Magnetic moments of RbNiMn3O8 (C2/m)

The starting structure is that of KMn4O8 (C2/m), with the Mn on one of its sites replaced by Ni, and K replaced by Rb.

VASP relaxed the atoms and the lattice in PBE+U, with PBE PAW potentials (O, Mn_pv, Ni_pv, Rb_sv), a 520 eV cutoff, Gaussian smearing of 0.05 eV, U = 3.9 eV on Mn d, U = 6.2 eV on Ni d and 5×5×3 k-points along the computed cell's own vectors. r2SCAN was run once at that geometry, with no U, from the same starting spins. The spins are collinear and spin–orbit coupling is left out, so no moment has an orbital part. An atom's moment is the part within a sphere round it, so the atoms' moments needn't add up to the cell's. In a test, such moments on V to Ni lay typically 0.2 to 0.4 μB from measured ordered moments. In a test, a search of spin orders like the one below ended with antiparallel spins for three in four known antiferromagnets, and with parallel ones for seven in eight ferromagnets.

Computing times, on virtual CPUs of a shared server
Method | k-points | Work | Runs | Total CPU time
PBE+U (VASP) | 5×5×3 | 1 cell of 13 atoms, relaxed | 22 | 20 h
r2SCAN (VASP) | 5×5×3 | 1 cell of 13 atoms, fixed geometry | 1 | 38 min
A total includes any relaxation, mostly from another method's geometry, and further runs for band edges, spin states, other properties or references, whose cells and meshes can differ.

In a metal, r2SCAN tends to overstate moments. The PBE+U formation energy is against the pure elements, each relaxed by the same method but with no U on Mn or Ni. It includes the fitted corrections of Wang et al. (2021) that the Materials Project uses: −0.687 eV for each O, −1.668 eV for each Mn and −2.541 eV for each Ni. In a test on known compounds, such values lay typically 0.05 eV per atom from measured enthalpies, and over 0.18 in one case of ten. It doesn't show whether the crystal is stable against other compounds.

The crystal is monoclinic (C2/m). Its 13-atom cell in fractional coordinates:
a, b, c = 5.838, 5.838, 7.694 Å; α, β, γ = 111.95°, 111.95°, 59.25°
O 0.212 0.212 0.6431
O 0.728 0.728 0.6483
O 0.2099 0.7116 0.6392
O 0.7116 0.2099 0.6392
O 0.7901 0.2884 0.3608
O 0.2884 0.7901 0.3608
O 0.788 0.788 0.3569
O 0.272 0.272 0.3517
Mn 0.5 0 0.5
Mn 0 0.5 0.5
Mn 0 0 0.5
Ni 0.5 0.5 0.5
Rb 0 0 0

Spin moments in μB, in the same order of atoms:
PBE+U: −0.12 −0.02 −0.16 −0.16 −0.16 −0.16 −0.12 −0.02 3.17 3.17 3.22 1.32 0.00
r2SCAN: −0.04 0.11 −0.04 −0.04 −0.04 −0.04 −0.04 0.11 2.94 2.94 2.99 0.96 0.00

Property | Method and value
Net spin moment of the 13-atom cell | PBE+U gives 10.00 μB, r2SCAN gives 10.00 μB
Formation energy | PBE+U gives −1.753 eV/atom
Volume | PBE+U gives 15.65 Å³ per atom

In PBE+U the state given has parallel spins, and no gap or one of under 0.1 eV. Its spins started with sizes of 5 μB on Mn and 1 μB on Ni. The crystal was first relaxed from a start with parallel spins, and two other patterns of signs were then tried at that geometry. The first state is the one given. The nearest other had antiparallel spins that cancel, and lay within 1 meV per atom of Mn or Ni of it, above or below. So small a difference leaves the true order open. The same was done from high starting moments on Ni, which ended 36 meV per atom higher, with up to 2.1 μB on Ni. The relaxation kept the symmetry of the atoms and their starting spins. Any distortions of under 0.02 Å were then averaged out.